Relaxed structures: NbRu3

In NbRu3 at 7.5 GPa, every Ru atom was replaced by Co or Ir. Each began in the structure of NbRu3, and the atoms and the lattice relaxed at 7.5 GPa within its symmetry.

NbCo3 (Pm-3m), at 7.5 GPa, relaxed in PBEsol (GPAW):
{"group": "Pm-3m", "cell": {"a": 3.558}, "sites": [["Co", "3c", 0, 0.5, 0.5], ["Nb", "1a", 0, 0, 0]]}

NbIr3 (Pm-3m), at 7.5 GPa, relaxed in PBEsol (GPAW):
{"group": "Pm-3m", "cell": {"a": 3.852}, "sites": [["Ir", "3c", 0, 0.5, 0.5], ["Nb", "1a", 0, 0, 0]]}
